Relaxed structures: WS2

One point defect at a time was put into WS2: S vacancy; W-on-S antisite; W interstitial. The perfect cell has 24 atoms. Its lattice was held, and the atoms relaxed.

A neutral W interstitial in WS2 (P63/mmc), 24-atom cell, relaxed in rev-vdW-DF2 (VASP):
{"group": "P-3m1", "cell": {"a": 6.34, "c": 12.399}, "sites": [["S", "2d", "1/3", "2/3", 0.1191], ["S", "2d", "1/3", "2/3", 0.3809], ["S", "6i", 0.1658, 0.3317, 0.8754], ["S", "6i", 0.1709, 0.3418, 0.6199], ["W", "1b", 0, 0, 0.5], ["W", "2c", 0, 0, 0.2519], ["W", "6i", 0.0103, 0.5051, 0.2501]]}
